Relaxed structures: InGa4P2Sb3

In InGa4P2Sb3, one Sb atom in 9 (next to 2 Ga and 2 In) was replaced by S, As or Sn. All runs used one cell of 30 atoms, in which the atoms and the lattice relaxed.

InGa4P2Sb3 (Cm), relaxed in r2SCAN:
{"group": "Cm", "cell": {"a": 7.229, "b": 21.194, "c": 4.193, "beta": 125.45}, "sites": [["Ga", "4b", 0.0261, 0.2886, 0.0261], ["Ga", "4b", 0.4782, 0.3872, 0.9783], ["In", "2a", 0.4769, 0, 0.9768], ["P", "4b", 0.2492, 0.2947, 0.7493], ["Sb", "2a", 0.2786, 0.5, 0.7785], ["Sb", "4b", 0.2436, 0.1141, 0.7437]]}

InGa4P2Sb3 (Cm), relaxed in PBEsol:
{"group": "Cm", "cell": {"a": 7.198, "b": 21.105, "c": 4.173, "beta": 125.42}, "sites": [["Ga", "4b", 0.0277, 0.2883, 0.0278], ["Ga", "4b", 0.4774, 0.3871, 0.9774], ["In", "2a", 0.4753, 0, 0.9755], ["P", "4b", 0.2487, 0.2945, 0.7487], ["Sb", "2a", 0.2789, 0.5, 0.779], ["Sb", "4b", 0.244, 0.1144, 0.7439]]}

InGa4P2Sb3 (started in Cm), relaxed in HSE06:
{"group": "Imm2", "cell": {"a": 4.195, "b": 21.193, "c": 5.896}, "sites": [["Ga", "4d", 0, 0.1125, 0.0214], ["Ga", "4d", 0, 0.2888, 0.974], ["In", "2b", 0, 0.5, 0.0228], ["P", "4d", 0, 0.2053, 0.2507], ["Sb", "2a", 0, 0, 0.2228], ["Sb", "4d", 0, 0.3862, 0.2562]]}

S substituting for Sb (next to 2 Ga and 2 In) in InGa4P2Sb3 (Cm), 1 in 9, relaxed in r2SCAN:
30
Lattice="-4.171 0 -5.8412 -8.3273 0 5.8307 -2.0855 10.6051 -2.9206" pbc="T T T"
Ga -4.17 2.408 -5.709
Sb -4.151 0 -4.569
P -8.326 4.345 -4.388
P -4.177 4.354 -4.358
Sb -4.133 8.196 -4.395
Sb -8.37 8.202 -4.309
Ga -10.399 4.487 -3.08
Ga -6.27 4.473 -3.063
In -6.26 0 -2.772
Ga -6.233 8.221 -2.828
Ga -2.084 8.197 -2.789
Ga -10.436 8.278 -2.702
Sb -2.047 2.41 -1.474
P -6.241 6.26 -1.468
Sb -10.41 2.392 -1.428
Sb -6.285 2.403 -1.389
P -10.415 6.24 -1.445
P -2.092 6.251 -1.437
Ga -12.5 6.097 -0.171
Ga -8.313 6.118 -0.159
Ga -4.185 6.132 -0.142
Ga -4.148 2.384 0.093
Ga -8.351 2.327 0.219
S -8.33 0 1.282
Sb -4.194 0 1.27
P -8.33 4.365 1.475
Sb -8.324 8.213 1.492
Ga -10.414 4.508 2.75
In -10.309 0 2.947
In -6.359 0 2.971

S substituting for Sb (next to 2 Ga and 2 In) in InGa4P2Sb3 (Cm), 1 in 9, relaxed in PBEsol:
30
Lattice="-4.1586 0 -5.8143 -8.305 0 5.8055 -2.0793 10.5358 -2.9071" pbc="T T T"
Ga -4.16 2.398 -5.68
Sb -4.14 0 -4.556
P -8.301 4.318 -4.361
Sb -4.121 8.133 -4.378
P -4.169 4.331 -4.329
Sb -8.344 8.14 -4.287
Ga -10.366 4.477 -3.077
Ga -6.253 4.453 -3.057
In -6.233 0 -2.754
Ga -2.081 8.138 -2.773
Ga -6.212 8.168 -2.81
Ga -10.407 8.241 -2.688
Sb -2.042 2.403 -1.471
P -6.221 6.217 -1.454
Sb -10.383 2.392 -1.421
Sb -6.265 2.396 -1.38
P -10.386 6.21 -1.431
P -2.089 6.205 -1.422
Ga -12.468 6.046 -0.181
Ga -8.287 6.059 -0.17
Ga -4.174 6.082 -0.15
Ga -4.133 2.367 0.098
Ga -8.328 2.295 0.219
S -8.307 0 1.277
Sb -4.18 0 1.272
P -8.306 4.326 1.476
Sb -8.303 8.144 1.486
Ga -10.389 4.49 2.727
In -10.283 0 2.938
In -6.346 0 2.966

S substituting for Sb (next to 2 Ga and 2 In) in InGa4P2Sb3 (Cm), 1 in 9, relaxed in HSE06:
30
Lattice="-4.1681 0 -5.8582 -8.3173 0 5.8446 -2.0841 10.6171 -2.9291" pbc="T T T"
Ga -4.165 2.403 -5.73
Sb -4.149 0 -4.575
P -8.32 4.347 -4.406
P -4.173 4.356 -4.375
Sb -4.129 8.214 -4.412
Sb -8.366 8.218 -4.325
Ga -10.391 4.484 -3.087
Ga -6.265 4.471 -3.068
In -6.255 0 -2.782
Ga -6.229 8.237 -2.84
Ga -2.081 8.214 -2.801
Ga -10.428 8.293 -2.704
Sb -2.045 2.404 -1.482
P -10.404 6.244 -1.457
P -6.236 6.27 -1.477
Sb -10.395 2.386 -1.438
Sb -6.282 2.399 -1.396
P -2.089 6.261 -1.446
Ga -12.485 6.108 -0.171
Ga -8.307 6.133 -0.158
Ga -4.181 6.146 -0.139
Ga -4.144 2.38 0.089
Ga -8.344 2.324 0.225
S -8.32 0 1.295
Sb -4.189 0 1.279
P -8.32 4.373 1.472
Sb -8.311 8.231 1.491
Ga -10.401 4.509 2.758
In -10.296 0 2.95
In -6.353 0 2.978

As substituting for Sb (next to 2 Ga and 2 In) in InGa4P2Sb3 (Cm), 1 in 9, relaxed in r2SCAN:
30
Lattice="-4.1732 0 -5.8717 -8.347 0 5.8721 -2.0866 10.5154 -2.9358" pbc="T T T"
Ga -4.178 2.376 -5.752
Sb -4.161 0 -4.582
P -8.34 4.311 -4.397
P -4.179 4.315 -4.391
Sb -4.164 8.137 -4.391
Sb -8.359 8.129 -4.335
Ga -6.267 4.439 -3.076
Ga -10.425 4.456 -3.076
In -6.243 0 -2.792
Ga -2.091 8.139 -2.816
Ga -6.247 8.158 -2.816
Ga -10.443 8.271 -2.757
Sb -2.077 2.378 -1.455
P -10.434 6.245 -1.461
P -6.254 6.204 -1.461
P -2.093 6.2 -1.456
Sb -10.431 2.375 -1.428
Sb -6.273 2.386 -1.399
Ga -12.522 6.072 -0.152
Ga -8.339 6.059 -0.14
Ga -4.18 6.077 -0.14
Ga -4.16 2.357 0.12
Ga -8.356 2.245 0.178
As -8.35 0 1.305
Sb -4.181 0 1.319
P -8.348 4.271 1.475
Sb -8.344 8.141 1.508
Ga -10.435 4.443 2.784
In -10.343 0 2.975
In -6.365 0 2.982

As substituting for Sb (next to 2 Ga and 2 In) in InGa4P2Sb3 (Cm), 1 in 9, relaxed in PBEsol:
30
Lattice="-4.1556 0 -5.852 -8.3115 0 5.8522 -2.0778 10.4721 -2.926" pbc="T T T"
Ga -4.161 2.368 -5.73
Sb -4.145 0 -4.57
P -8.305 4.296 -4.379
P -4.162 4.301 -4.374
Sb -4.147 8.096 -4.38
Sb -8.325 8.086 -4.321
Ga -10.382 4.447 -3.076
Ga -6.24 4.429 -3.075
In -6.213 0 -2.772
Ga -6.22 8.124 -2.802
Ga -2.083 8.104 -2.804
Ga -10.399 8.238 -2.742
Sb -2.07 2.376 -1.454
P -10.39 6.218 -1.455
P -6.227 6.176 -1.453
Sb -10.385 2.373 -1.425
Sb -6.247 2.386 -1.395
P -2.084 6.171 -1.448
Ga -12.468 6.038 -0.162
Ga -8.304 6.025 -0.15
Ga -4.162 6.044 -0.149
Ga -4.142 2.348 0.124
Ga -8.321 2.235 0.184
As -8.315 0 1.304
Sb -4.162 0 1.317
P -8.312 4.255 1.471
Sb -8.307 8.099 1.501
Ga -10.39 4.434 2.764
In -10.301 0 2.972
In -6.338 0 2.983

As substituting for Sb (next to 2 Ga and 2 In) in InGa4P2Sb3 (Cm), 1 in 9, relaxed in HSE06:
30
Lattice="-4.1762 0 -5.8799 -8.3533 0 5.8804 -2.0881 10.5175 -2.9399" pbc="T T T"
Ga -4.181 2.371 -5.762
Sb -4.163 0 -4.58
P -8.347 4.311 -4.404
P -4.182 4.316 -4.398
Sb -4.167 8.143 -4.398
Sb -8.366 8.136 -4.344
Ga -6.272 4.436 -3.081
Ga -10.434 4.454 -3.08
In -6.247 0 -2.799
Ga -2.093 8.146 -2.822
Ga -6.252 8.165 -2.822
Ga -10.45 8.276 -2.764
Sb -2.079 2.374 -1.458
P -10.441 6.246 -1.464
P -6.259 6.206 -1.464
P -2.094 6.202 -1.458
Sb -10.439 2.37 -1.431
Sb -6.278 2.381 -1.404
Ga -12.53 6.076 -0.152
Ga -8.345 6.064 -0.14
Ga -4.184 6.081 -0.141
Ga -4.164 2.352 0.118
Ga -8.362 2.242 0.176
As -8.356 0 1.317
Sb -4.185 0 1.328
P -8.353 4.271 1.476
Sb -8.351 8.147 1.509
Ga -10.442 4.441 2.788
In -10.352 0 2.981
In -6.368 0 2.988

Sn substituting for Sb (next to 2 Ga and 2 In) in InGa4P2Sb3 (Cm), 1 in 9, relaxed in r2SCAN:
30
Lattice="-4.1139 0 -5.9459 -8.23 0 5.9474 -2.057 10.6383 -2.973" pbc="T T T"
Ga -4.094 2.415 -5.804
Sb -4.058 0 -4.635
P -8.238 4.376 -4.47
P -4.103 4.379 -4.458
Sb -8.245 8.195 -4.451
Sb -4.116 8.208 -4.411
Ga -10.301 4.499 -3.136
Ga -6.171 4.503 -3.142
In -6.175 0 -2.817
In -1.955 0 -2.776
Ga -10.281 8.248 -2.805
Ga -6.194 8.235 -2.834
Ga -2.037 8.223 -2.831
Sb -6.188 2.443 -1.478
Sb -10.266 2.45 -1.46
P -10.287 6.257 -1.502
P -6.181 6.262 -1.497
P -2.046 6.259 -1.485
Sb -2.06 2.43 -1.438
Ga -8.244 6.139 -0.163
Ga -4.114 6.135 -0.169
Ga -12.329 6.144 -0.148
Ga -4.137 2.403 0.139
Ga -8.224 2.391 0.168
Sn -8.219 0 1.219
Sb -4.185 0 1.316
P -8.23 4.382 1.471
Sb -8.209 8.188 1.513
Ga -10.272 4.495 2.825
In -6.275 0 3.196

Sn substituting for Sb (next to 2 Ga and 2 In) in InGa4P2Sb3 (Cm), 1 in 9, relaxed in PBEsol:
30
Lattice="-4.093 0 -5.9238 -8.1878 0 5.925 -2.0465 10.5945 -2.9619" pbc="T T T"
Ga -4.072 2.405 -5.776
Sb -4.029 0 -4.616
P -8.197 4.36 -4.454
P -4.082 4.364 -4.437
Sb -8.205 8.154 -4.44
Sb -4.095 8.169 -4.395
Ga -10.247 4.488 -3.133
Ga -6.14 4.494 -3.139
In -6.145 0 -2.806
In -1.93 0 -2.761
Ga -10.227 8.205 -2.789
Ga -6.166 8.205 -2.819
Ga -2.026 8.19 -2.814
Sb -10.212 2.449 -1.456
Sb -6.158 2.44 -1.478
P -10.235 6.224 -1.493
P -6.15 6.235 -1.492
P -2.035 6.23 -1.475
Sb -2.049 2.425 -1.433
Ga -12.266 6.111 -0.152
Ga -8.2 6.106 -0.171
Ga -4.094 6.101 -0.177
Ga -4.119 2.389 0.143
Ga -8.18 2.39 0.172
Sn -8.171 0 1.197
Sb -4.178 0 1.316
P -8.188 4.371 1.469
Sb -8.165 8.145 1.506
Ga -10.22 4.483 2.81
In -6.259 0 3.199

Sn substituting for Sb (next to 2 Ga and 2 In) in InGa4P2Sb3 (Cm), 1 in 9, relaxed in HSE06:
30
Lattice="-4.1159 0 -5.9558 -8.234 0 5.9574 -2.0579 10.6386 -2.9779" pbc="T T T"
Ga -4.095 2.41 -5.813
Sb -4.053 0 -4.634
P -8.243 4.375 -4.479
P -4.105 4.379 -4.464
Sb -8.25 8.201 -4.463
Sb -4.117 8.213 -4.417
Ga -10.306 4.496 -3.142
Ga -6.175 4.5 -3.147
In -6.18 0 -2.827
In -1.952 0 -2.775
Ga -10.286 8.248 -2.813
Ga -6.2 8.241 -2.842
Ga -2.037 8.228 -2.836
Sb -10.272 2.447 -1.463
Sb -6.192 2.437 -1.485
P -10.293 6.255 -1.504
P -6.185 6.264 -1.501
P -2.047 6.26 -1.486
Sb -2.059 2.425 -1.439
Ga -8.248 6.143 -0.165
Ga -4.117 6.139 -0.17
Ga -12.335 6.147 -0.147
Ga -4.142 2.398 0.136
Ga -8.228 2.391 0.165
Sn -8.221 0 1.221
Sb -4.194 0 1.325
P -8.235 4.384 1.474
Sb -8.214 8.192 1.514
Ga -10.277 4.491 2.831
In -6.28 0 3.209
